Relaxed structures: Ag3Cu5O4

The amount of N in Ag3Cu5O4 was varied, by putting it in place of one O atom (next to 1 Cu) in cells of 24 and 12 atoms. In each cell the atoms and the lattice relaxed.

Ag3Cu5O4 (Pm), relaxed in PBEsol (VASP):
{"group": "Pm", "cell": {"a": 4.502, "b": 6.373, "c": 6.012, "beta": 96.57}, "sites": [["Ag", "1b", 0.2832, 0.5, 0.2194], ["Ag", "2c", 0.7377, 0.2439, 0.508], ["Cu", "1a", 0.1906, 0, 0.2819], ["Cu", "1a", 0.1988, 0, 0.7717], ["Cu", "1b", 0.3007, 0.5, 0.7222], ["Cu", "2c", 0.7765, 0.2523, 0.9928], ["O", "1a", 0.4311, 0, 0.5437], ["O", "1a", 0.9717, 0, 0.0073], ["O", "1b", 0.0216, 0.5, 0.4809], ["O", "1b", 0.5737, 0.5, 0.9713]]}

N substituting for O (next to 1 Cu) in Ag3Cu5O4 (Pm), 12.5% N, relaxed in PBEsol (VASP):
24
Lattice="4.2045 0 5.8604 -4.4657 6.331 0.1858 -4.4657 -6.331 0.1858" pbc="T T T"
Ag -3.291 3.166 1.513
Ag -3.307 -3.166 1.592
Cu 0.799 -0.073 1.576
Cu -3.666 0.073 1.761
Ag -1.335 -4.806 3.125
Ag -1.335 -1.525 3.125
O 1.795 -0.088 3.086
Ag -1.266 1.622 3.125
Ag -1.266 4.709 3.125
N -4.449 -3.166 3.232
O -4.518 3.166 3.186
O -2.671 0.088 3.272
Cu 0.694 -0.027 4.533
Cu -3.306 -3.166 4.595
Cu -3.38 3.166 4.594
Cu -3.772 0.027 4.719
O 4.101 -0.032 5.85
Cu -1.218 -4.74 6.035
O -2.135 -3.166 6.01
Cu -1.218 -1.591 6.035
O -0.365 0.032 6.035
Cu -1.276 1.621 6.037
O -2.244 3.166 6.028
Cu -1.276 4.71 6.037

N substituting for O (next to 1 Cu) in Ag3Cu5O4 (Pm), 25% N, relaxed in PBEsol (VASP):
12
Lattice="-4.4059 0 0.1454 0.205 0 -6.0543 0 -6.3557 0" pbc="T T T"
Ag -3.056 -3.178 -4.479
Cu -3.375 0 -4.356
Ag -1.045 -4.747 -2.934
Ag -1.045 -1.608 -2.934
N -4.202 -3.178 -2.84
O -2.368 0 -2.847
Cu -3.069 -3.178 -1.467
Cu -3.457 0 -1.386
Cu -0.984 -4.744 -0.027
O -1.924 -3.178 -0.024
Cu -0.984 -1.612 -0.027
O -0.104 0 -0.023
